Relaxed structures: Sr2LaRh4Sb3

In Sr2LaRh4Sb3, one Rh atom in 12 (site 1 of 3) was replaced by Co, Ni or Ru. All runs used one cell of 30 atoms, in which the atoms and the lattice relaxed.

Sr2LaRh4Sb3 (C222), relaxed in PBEsol:
{"group": "C222", "cell": {"a": 6.426, "b": 6.441, "c": 10.944}, "sites": [["La", "2a", 0, 0, 0], ["Rh", "2c", 0, 0.5, 0.5], ["Rh", "2d", 0, 0, 0.5], ["Rh", "4k", 0.25, 0.25, 0.1417], ["Sb", "2b", 0, 0.5, 0], ["Sb", "4k", 0.25, 0.25, 0.3767], ["Sr", "4k", 0.25, 0.25, 0.7288]]}

Sr2LaRh4Sb3 (C222), relaxed in HSE06:
{"group": "C222", "cell": {"a": 6.404, "b": 6.507, "c": 11.038}, "sites": [["La", "2a", 0, 0, 0], ["Rh", "2c", 0, 0.5, 0.5], ["Rh", "2d", 0, 0, 0.5], ["Rh", "4k", 0.25, 0.25, 0.1447], ["Sb", "2b", 0, 0.5, 0], ["Sb", "4k", 0.25, 0.25, 0.3779], ["Sr", "4k", 0.25, 0.25, 0.7284]]}

Co substituting for Rh (site 1 of 3) in Sr2LaRh4Sb3 (C222), 1 in 12, spin-polarized, relaxed in PBEsol:
{"group": "C222", "cell": {"a": 6.427, "b": 19.25, "c": 10.933}, "sites": [["Co", "2c", 0, 0.5, 0.5], ["La", "2a", 0, 0, 0], ["La", "4g", 0, 0.3336, 0], ["Rh", "2d", 0, 0, 0.5], ["Rh", "4h", 0, 0.1641, 0.5], ["Rh", "4h", 0, 0.3301, 0.5], ["Rh", "4k", 0.25, 0.25, 0.1421], ["Rh", "8l", 0.2496, 0.0836, 0.8574], ["Sb", "2b", 0, 0.5, 0], ["Sb", "4g", 0, 0.1668, 0], ["Sb", "4k", 0.25, 0.25, 0.3768], ["Sb", "8l", 0.2383, 0.419, 0.621], ["Sr", "4k", 0.25, 0.25, 0.7272], ["Sr", "8l", 0.2439, 0.0836, 0.2721]]}

Ni substituting for Rh (site 1 of 3) in Sr2LaRh4Sb3 (C222), 1 in 12, relaxed in PBEsol:
{"group": "C222", "cell": {"a": 6.446, "b": 19.368, "c": 10.855}, "sites": [["La", "2a", 0, 0, 0], ["La", "4g", 0, 0.334, 0], ["Ni", "2c", 0, 0.5, 0.5], ["Rh", "2d", 0, 0, 0.5], ["Rh", "4h", 0, 0.1638, 0.5], ["Rh", "4h", 0, 0.3273, 0.5], ["Rh", "4k", 0.25, 0.25, 0.1396], ["Rh", "8l", 0.2498, 0.4166, 0.8568], ["Sb", "2b", 0, 0.5, 0], ["Sb", "4g", 0, 0.1665, 0], ["Sb", "4k", 0.25, 0.25, 0.3755], ["Sb", "8l", 0.2366, 0.4182, 0.6183], ["Sr", "4k", 0.25, 0.25, 0.728], ["Sr", "8l", 0.2431, 0.0833, 0.2734]]}

Ni substituting for Rh (site 1 of 3) in Sr2LaRh4Sb3 (C222), 1 in 12, relaxed in HSE06:
{"group": "C222", "cell": {"a": 6.515, "b": 19.453, "c": 10.878}, "sites": [["La", "2a", 0, 0, 0], ["La", "4g", 0, 0.3341, 0], ["Ni", "2c", 0, 0.5, 0.5], ["Rh", "2d", 0, 0, 0.5], ["Rh", "4h", 0, 0.1633, 0.5], ["Rh", "4h", 0, 0.3251, 0.5], ["Rh", "4k", 0.25, 0.25, 0.1414], ["Rh", "8l", 0.2495, 0.4168, 0.8535], ["Sb", "2b", 0, 0.5, 0], ["Sb", "4g", 0, 0.1664, 0], ["Sb", "4k", 0.25, 0.25, 0.377], ["Sb", "8l", 0.2357, 0.4178, 0.6146], ["Sr", "4k", 0.25, 0.25, 0.728], ["Sr", "8l", 0.2428, 0.0833, 0.2739]]}

Ru substituting for Rh (site 1 of 3) in Sr2LaRh4Sb3 (C222), 1 in 12, relaxed in PBEsol:
{"group": "C222", "cell": {"a": 6.413, "b": 19.169, "c": 11.027}, "sites": [["La", "2a", 0, 0, 0], ["La", "4g", 0, 0.3333, 0], ["Rh", "2d", 0, 0, 0.5], ["Rh", "4h", 0, 0.1671, 0.5], ["Rh", "4h", 0, 0.3337, 0.5], ["Rh", "4k", 0.25, 0.25, 0.143], ["Rh", "8l", 0.2494, 0.0835, 0.858], ["Ru", "2c", 0, 0.5, 0.5], ["Sb", "2b", 0, 0.5, 0], ["Sb", "4g", 0, 0.1669, 0], ["Sb", "4k", 0.25, 0.25, 0.3762], ["Sb", "8l", 0.2478, 0.4171, 0.6243], ["Sr", "4k", 0.25, 0.25, 0.7287], ["Sr", "8l", 0.2492, 0.0834, 0.2702]]}

Ru substituting for Rh (site 1 of 3) in Sr2LaRh4Sb3 (C222), 1 in 12, relaxed in HSE06:
{"group": "C222", "cell": {"a": 6.458, "b": 19.196, "c": 11.099}, "sites": [["La", "2a", 0, 0, 0], ["La", "4g", 0, 0.3333, 0], ["Rh", "2d", 0, 0, 0.5], ["Rh", "4h", 0, 0.1667, 0.5], ["Rh", "4h", 0, 0.3333, 0.5], ["Rh", "4k", 0.25, 0.25, 0.1462], ["Rh", "8l", 0.2492, 0.0837, 0.8555], ["Ru", "2c", 0, 0.5, 0.5], ["Sb", "2b", 0, 0.5, 0], ["Sb", "4g", 0, 0.1669, 0], ["Sb", "4k", 0.25, 0.25, 0.3781], ["Sb", "8l", 0.2461, 0.4171, 0.623], ["Sr", "4k", 0.25, 0.25, 0.7281], ["Sr", "8l", 0.2483, 0.0835, 0.2708]]}
